Relaxed structures: LaPt4CuGa2

Biaxial strain was applied to LaPt4CuGa2 in the (001) plane. Positive strain is tensile. Indices refer to the conventional cell of the ordered crystal (C2/m). On the hexagonal axes of the simpler crystal in which Ga and Cu aren't told apart, (001) is of the type {0001}. The atoms and the rest of the lattice relaxed, so that the only stress is the imposed one.

LaPt4CuGa2 (C2/m), -0.75% biaxial strain in the (001) plane, relaxed in r2SCAN (VASP):
{"group": "C2/m", "cell": {"a": 7.319, "b": 4.222, "c": 9.304, "beta": 105.27}, "sites": [["Cu", "2d", 0, 0.5, 0.5], ["Ga", "4i", 0.2362, 0, 0.7088], ["La", "2a", 0, 0, 0], ["Pt", "4i", 0.0947, 0.5, 0.7841], ["Pt", "4i", 0.1344, 0, 0.4029]]}

LaPt4CuGa2 (C2/m), -0.75% biaxial strain in the (001) plane, relaxed in PBEsol (VASP) (doubtful: it relaxed to a cell whose proportions differ from the given one's by over 8%):
{"group": "C2/m", "cell": {"a": 7.289, "b": 4.208, "c": 9.164, "beta": 105.4}, "sites": [["Cu", "2d", 0, 0.5, 0.5], ["Ga", "4i", 0.2369, 0, 0.7105], ["La", "2a", 0, 0, 0], ["Pt", "4i", 0.0955, 0.5, 0.7864], ["Pt", "4i", 0.1338, 0, 0.4012]]}

LaPt4CuGa2 (C2/m), +0.75% biaxial strain in the (001) plane, relaxed in r2SCAN (VASP):
{"group": "C2/m", "cell": {"a": 7.43, "b": 4.286, "c": 9.175, "beta": 105.66}, "sites": [["Cu", "2d", 0, 0.5, 0.5], ["Ga", "4i", 0.2361, 0, 0.7086], ["La", "2a", 0, 0, 0], ["Pt", "4i", 0.0944, 0.5, 0.7838], ["Pt", "4i", 0.1343, 0, 0.4025]]}

LaPt4CuGa2 (C2/m), +0.75% biaxial strain in the (001) plane, relaxed in PBEsol (VASP) (doubtful: it relaxed to a cell whose proportions differ from the given one's by over 8%):
{"group": "C2/m", "cell": {"a": 7.399, "b": 4.272, "c": 9.035, "beta": 105.78}, "sites": [["Cu", "2d", 0, 0.5, 0.5], ["Ga", "4i", 0.237, 0, 0.7111], ["La", "2a", 0, 0, 0], ["Pt", "4i", 0.0953, 0.5, 0.7863], ["Pt", "4i", 0.1337, 0, 0.4008]]}

LaPt4CuGa2 (C2/m), +1.5% biaxial strain in the (001) plane, relaxed in r2SCAN (VASP):
{"group": "C2/m", "cell": {"a": 7.485, "b": 4.318, "c": 9.116, "beta": 105.83}, "sites": [["Cu", "2d", 0, 0.5, 0.5], ["Ga", "4i", 0.2362, 0, 0.7087], ["La", "2a", 0, 0, 0], ["Pt", "4i", 0.0945, 0.5, 0.7838], ["Pt", "4i", 0.1342, 0, 0.4024]]}

LaPt4CuGa2 (C2/m), +1.5% biaxial strain in the (001) plane, other dimensions held, relaxed in r2SCAN (VASP):
{"group": "C2/m", "cell": {"a": 7.485, "b": 4.318, "c": 9.243, "beta": 105.68}, "sites": [["Cu", "2d", 0, 0.5, 0.5], ["Ga", "4i", 0.2357, 0, 0.7075], ["La", "2a", 0, 0, 0], ["Pt", "4i", 0.0938, 0.5, 0.7821], ["Pt", "4i", 0.1346, 0, 0.4034]]}

LaPt4CuGa2 (C2/m), +1.5% biaxial strain in the (001) plane, other dimensions held, relaxed in PBEsol (VASP) (doubtful: it relaxed to a cell whose proportions differ from the given one's by over 8%):
{"group": "C2/m", "cell": {"a": 7.454, "b": 4.304, "c": 9.107, "beta": 105.81}, "sites": [["Cu", "2d", 0, 0.5, 0.5], ["Ga", "4i", 0.2364, 0, 0.7096], ["La", "2a", 0, 0, 0], ["Pt", "4i", 0.0947, 0.5, 0.7845], ["Pt", "4i", 0.1339, 0, 0.4015]]}
